Relaxed structures: Bi2O2ClBr

Sheets with different numbers of (001) layers were taken from layered Bi2O2ClBr, stacked as in the bulk. Each sheet stands free in vacuum, and its atoms and in-plane lattice relaxed.

Bi2O2ClBr (P4mm), relaxed in r2SCAN+rVV10 (VASP):
{"group": "P4mm", "cell": {"a": 3.909, "c": 7.752}, "sites": [["Bi", "1a", 0, 0, 0.1563], ["Bi", "1b", 0.5, 0.5, 0.8329], ["Br", "1b", 0.5, 0.5, 0.357], ["Cl", "1a", 0, 0, 0.6631], ["O", "2c", 0, 0.5, 0.9954]]}

A sheet of Bi2O2ClBr (P4mm), 1 layer, relaxed in r2SCAN+D3(BJ) (VASP):
6
Lattice="3.8783 0 0 0 3.8783 0 0 0 18.41" pbc="T T F"
Br 1.939 1.939 6.446
Bi 0 0 8.054
O 1.939 0 9.32
O 0 1.939 9.32
Bi 1.939 1.939 10.585
Cl 0 0 11.967

A sheet of Bi2O2ClBr (P4mm), 1 layer, relaxed in rev-vdW-DF2 (VASP):
6
Lattice="3.8954 0 0 0 3.8954 0 0 0 18.41" pbc="T T F"
Br 1.948 1.948 6.433
Bi 0 0 8.043
O 1.948 0 9.32
O 0 1.948 9.32
Bi 1.948 1.948 10.597
Cl 0 0 11.978

A sheet of Bi2O2ClBr (P4mm), 1 layer, relaxed in r2SCAN+rVV10 (VASP):
6
Lattice="3.8781 0 0 0 3.8781 0 0 0 18.41" pbc="T T F"
Br 1.939 1.939 6.451
Bi 0 0 8.055
O 1.939 0 9.32
O 0 1.939 9.32
Bi 1.939 1.939 10.585
Cl 0 0 11.961

A sheet of Bi2O2ClBr (P4mm), 2 layers, relaxed in r2SCAN+D3(BJ) (VASP):
12
Lattice="3.8898 0 0 0 3.8898 0 0 0 26.1689" pbc="T T F"
Br 1.945 1.945 6.406
Bi 0 0 8.007
O 1.945 0 9.268
O 0 1.945 9.268
Bi 1.945 1.945 10.529
Cl 0 0 11.874
Br 1.945 1.945 14.308
Bi 0 0 15.867
O 1.945 0 17.129
O 0 1.945 17.129
Bi 1.945 1.945 18.389
Cl 0 0 19.765

A sheet of Bi2O2ClBr (P4mm), 2 layers, relaxed in rev-vdW-DF2 (VASP):
12
Lattice="3.9094 0 0 0 3.9094 0 0 0 26.1689" pbc="T T F"
Br 1.955 1.955 6.393
Bi 0 0 7.996
O 1.955 0 9.268
O 0 1.955 9.268
Bi 1.955 1.955 10.54
Cl 0 0 11.889
Br 1.955 1.955 14.293
Bi 0 0 15.856
O 1.955 0 17.129
O 0 1.955 17.129
Bi 1.955 1.955 18.401
Cl 0 0 19.775

A sheet of Bi2O2ClBr (P4mm), 2 layers, relaxed in r2SCAN+rVV10 (VASP):
12
Lattice="3.8902 0 0 0 3.8902 0 0 0 26.1689" pbc="T T F"
Br 1.945 1.945 6.411
Bi 0 0 8.009
O 1.945 0 9.27
O 0 1.945 9.27
Bi 1.945 1.945 10.53
Cl 0 0 11.876
Br 1.945 1.945 14.305
Bi 0 0 15.866
O 1.945 0 17.128
O 0 1.945 17.128
Bi 1.945 1.945 18.388
Cl 0 0 19.758
